Relaxed structures: In4PAs2Sb

One point defect at a time was put into In4PAs2Sb: In vacancy (next to 2 As and 2 Sb); Cu interstitial. The perfect cell has 32 atoms. Its lattice was held, and the atoms relaxed.

A neutral In vacancy (next to 2 As and 2 Sb) in In4PAs2Sb (P1), 32-atom cell, relaxed in r2SCAN:
31
Lattice="7.2362 -6.536 -0.0002 -5.9197 -2.1779 -7.4514 1.3173 8.7163 -7.4543" pbc="T T T"
In -4.519 6.468 -14.811
P -3.886 4.366 -13.402
In -1.365 4.457 -12.872
As -0.643 2.163 -11.726
As -0.728 6.537 -11.374
In 1.986 -2.047 -11.15
In 1.985 2.063 -11.157
As 2.582 -4.312 -9.812
As 2.582 4.324 -9.817
As 2.907 0.01 -9.748
In -2.035 2.395 -9.485
In -2.031 -2.161 -9.387
Sb 5.882 1.582 -8.072
Sb -1.338 4.944 -8.057
Sb -1.301 -4.48 -7.887
Sb -1.308 0.131 -7.878
In 1.504 0.014 -7.484
In 1.426 4.434 -7.363
In 1.485 -4.38 -7.348
P 1.947 2.202 -6.059
P 1.96 -6.586 -6.009
P 1.981 -2.159 -6.043
In 4.526 -2.116 -5.567
In 4.492 2.142 -5.593
In -2.739 -0.126 -5.439
As 5.262 -4.366 -4.285
As 5.251 0.025 -4.179
In 0.62 -2.187 -3.805
In 0.675 2.177 -3.774
As 1.277 -0.014 -2.346
In 3.878 -4.568 -2.03

A neutral In vacancy (next to 2 As and 2 Sb) in In4PAs2Sb (P1), 32-atom cell, relaxed in PBEsol:
31
Lattice="7.2065 -6.5084 0.0001 -5.897 -2.1703 -7.4124 1.311 8.6787 -7.4121" pbc="T T T"
In -4.529 6.438 -14.736
P -3.882 4.344 -13.334
In -1.374 4.453 -12.769
As -0.63 2.146 -11.662
As -0.771 6.509 -11.201
In 1.994 -2.026 -11.083
In 1.992 2.043 -11.087
As 2.567 -4.298 -9.757
As 2.565 4.308 -9.761
As 2.982 0.011 -9.673
In -2.017 -2.152 -9.352
In -2.026 2.353 -9.426
Sb 5.835 1.569 -8.104
Sb -1.357 4.919 -8.071
Sb -1.3 -4.447 -7.82
Sb -1.297 0.108 -7.812
In 1.514 0.011 -7.449
In 1.482 -4.36 -7.299
In 1.391 4.41 -7.326
P 1.946 -6.566 -5.978
P 1.967 -2.147 -6.001
P 1.939 2.193 -6.033
In 4.513 -2.107 -5.563
In 4.483 2.144 -5.604
In -2.739 -0.146 -5.385
As 5.24 -4.349 -4.272
As 5.246 0.034 -4.18
In 0.595 -2.178 -3.779
In 0.673 2.165 -3.759
As 1.272 -0.016 -2.332
In 3.864 -4.517 -2.014

A neutral Cu interstitial in In4PAs2Sb (P1), 32-atom cell, relaxed in r2SCAN:
33
Lattice="7.2362 -6.536 -0.0002 -5.9197 -2.1779 -7.4514 1.3173 8.7163 -7.4543" pbc="T T T"
P -3.971 4.359 -13.504
In -1.402 4.372 -13.056
As -0.648 2.194 -11.756
In 1.972 2.168 -11.259
In 1.978 -2.18 -11.232
As 2.622 4.347 -9.872
As 2.625 -4.355 -9.839
As 2.594 0 -9.833
In -1.996 -2.167 -9.488
In 5.206 0.003 -9.503
In -1.995 2.147 -9.537
Sb -1.254 -4.36 -7.962
Sb -1.268 0.01 -7.934
Sb 5.962 2.223 -7.934
Sb -1.269 4.328 -7.926
In 1.51 -4.34 -7.406
In -5.66 -2.062 -7.436
In 1.492 -0.018 -7.396
In 1.58 4.249 -7.423
Cu 0.024 6.548 -7.328
P 2.001 -6.493 -6.021
P 1.987 -2.182 -6.043
P 2.002 2.13 -6.018
In -2.718 0.001 -5.555
In 4.495 -2.176 -5.545
In 4.515 2.166 -5.539
As 5.303 -4.357 -4.297
As -1.975 -2.184 -4.271
As 5.283 -0.007 -4.268
In 0.651 -2.185 -3.812
In 0.676 2.188 -3.792
As 1.312 -0.004 -2.423
In 3.922 -4.32 -2.103

A neutral Cu interstitial in In4PAs2Sb (P1), 32-atom cell, relaxed in PBEsol:
33
Lattice="7.2065 -6.5084 0.0001 -5.897 -2.1703 -7.4124 1.311 8.6787 -7.4121" pbc="T T T"
P -3.958 4.338 -13.436
In -1.402 4.356 -12.987
As -0.639 2.184 -11.701
In 1.974 -2.17 -11.176
In 1.967 2.149 -11.196
As 2.61 -4.337 -9.785
As 2.593 -0.003 -9.773
As 2.607 4.326 -9.818
In -1.988 2.132 -9.494
In -1.983 -2.155 -9.441
In 5.2 0.003 -9.436
Sb -1.246 -4.34 -7.92
Sb -1.261 0.01 -7.888
Sb 5.939 2.228 -7.887
Sb -1.262 4.297 -7.879
In 1.503 -4.327 -7.362
In -5.642 -2.066 -7.398
In 1.486 -0.018 -7.353
In 1.568 4.237 -7.38
Cu -0.015 6.52 -7.245
P 1.988 -6.473 -5.992
P 1.973 -2.174 -6.011
P 1.989 2.123 -5.985
In 4.47 -2.167 -5.516
In -2.716 -0.003 -5.527
In 4.489 2.159 -5.51
As 5.286 -4.341 -4.283
As 5.269 -0.007 -4.255
As -1.965 -2.174 -4.248
In 0.647 -2.179 -3.794
In 0.675 2.177 -3.769
As 1.31 -0.009 -2.411
In 3.904 -4.294 -2.101
